Computed properties of TiAu4 (I4/mmm)

This crystal was modelled from LaAu4 (I4/m) by replacing La by Ti.

Method
We optimised the atoms and lattice with plane-wave PBEsol, keeping the symmetry. For comparison we relaxed it with the hybrid HSE06, the machine-learned potential PET-OMAD-S and r2SCAN.

Computing times, on virtual CPUs of a shared AMD EPYC server
Method | k-points | One run
PBEsol | 10×10×10 | 34 s on 1 CPU
r2SCAN | 10×10×10 | 25 s on 1 CPU
HSE06 | 8×8×8 | 38 s on 6 CPUs
PET-OMAD-S | n/a | under 1 s on 1 CPU
One run is the wall time to compute the 5-atom cell from scratch, at fixed geometry with those k-points, plus any analysis of its bands, orbitals and charges, which differs between methods.

The cell's proportions changed by 33% as it relaxed. A machine-learned potential finds that this structure, once disturbed, distorts and gains at least 199 meV per atom. HSE06 tends to make a metal's bands too wide and its moments too large, so a GGA is often nearer to measurement. The density of states is a broadened average over interpolated bands, and can be 20% or more from the value at the Fermi level itself.

Properties
Property | PBEsol | HSE06 | PET-OMAD-S | r2SCAN
Formation energy (eV/atom) | −0.096 | −0.069 | −0.096 | −0.130
Volume per atom (Å³) | 17.89 | 18.51 | 17.77 | 18.51
Bulk modulus (GPa) | 151 | n/a | 154 | 130
Density of states at E_F (states/eV per atom) | 0.50 | 0.28 | n/a | 0.41
Shear modulus (GPa) | 35 | n/a | 35 | 24
Debye temperature from elasticity (K) | 194 | n/a | 192 | 160
Highest phonon at Γ (cm⁻¹) | 214 | 232 | 213 | 220

It has no band gap in PBEsol. It has none in HSE06 either.

Experiment
A sample of this composition has been made, with a cell that fits I4/m (Pietrokowsky, 1959).

Stability
At 0 K, PBEsol finds it unstable, with imaginary vibration at the zone centre (down to 35i cm⁻¹), though r2SCAN finds no imaginary vibration at the zone centre.

Structure
{"space_group": "I4/mmm (No. 139)", "abc_angstrom": [6.861, 6.861, 3.8], "angles": [90, 90, 90], "sites": [["Ti", "2a", 0, 0, 0], ["Au", "8j", 0.2147, 0.5, 0]]}